Crystal record: Zr3Pb (Cmcm)

Zr3Pb was modelled from Ti3Sn (Cmcm) by replacing Sn by Pb, then replacing Ti by Zr.

The geometry is from PBEsol (420 eV cutoff) under symmetry constraints. Values from r2SCAN follow a separate relaxation.

Computing times, on virtual CPUs of a shared AMD EPYC server
Method | k-points | One run
PBEsol | 7×7×8 | 60 s on 1 CPU
r2SCAN | 7×7×8 | 56 s on 1 CPU
One run is the wall time to compute the 8-atom cell from scratch, at fixed geometry with those k-points, plus any analysis of its bands, orbitals and charges, which differs between methods.

A machine-learned potential finds that this structure, once disturbed, distorts and gains at least 11 meV per atom. The density of states is a broadened average over interpolated bands, and can be 20% or more from the value at the Fermi level itself.

data_Zr3Pb
_symmetry_space_group_name_H-M 'Cmcm'
_symmetry_Int_Tables_number 63
_cell_length_a 6.108
_cell_length_b 11.184
_cell_length_c 5.167
_cell_angle_alpha 90
_cell_angle_beta 90
_cell_angle_gamma 90
loop_
_atom_site_label
_atom_site_fract_x
_atom_site_fract_y
_atom_site_fract_z
Zr1 0 0.1811 0.75
Zr2 0.2429 0.0737 0.25
Pb1 0 0.3324 0.25

At 0 K, PBEsol finds no imaginary vibration at the zone centre. The machine-learned potential SevenNet-0 relaxes the crystal into a higher symmetry, or very nearly so.

Property | Method and value
Formation energy (eV/atom) | PBEsol gives −0.225, r2SCAN gives −0.237
Volume per atom (Å³) | PBEsol gives 22.06, r2SCAN gives 22.85
Bulk modulus (GPa) | PBEsol gives 106, r2SCAN gives 102
Density of states at E_F (states/eV per atom) | PBEsol gives 0.78, r2SCAN gives 0.73
Shear modulus (GPa) | PBEsol gives 35, r2SCAN gives 36
Debye temperature from elasticity (K) | PBEsol gives 234, r2SCAN gives 239
Highest phonon at Γ (cm⁻¹) | PBEsol gives 197, r2SCAN gives 197

It has no band gap in PBEsol, and the states at the Fermi level are mainly Zr d. The force field EAM has no result, as it relaxes the crystal to another structure.